Relaxed structures: InAs

One point defect at a time was put into InAs: In vacancy; As vacancy; In interstitial. The perfect cell has 32 atoms. Its lattice was held, and the atoms relaxed.

A neutral In vacancy in InAs (F-43m), 32-atom cell, relaxed in PBEsol (GPAW):
{"group": "I-43m", "cell": {"a": 12.156}, "sites": [["As", "8c", 0.1055, 0.1055, 0.8945], ["As", "24g", 0.1265, 0.1265, 0.3734], ["In", "6b", 0, 0, 0.5], ["In", "24g", 0.0062, 0.2432, 0.7568]]}
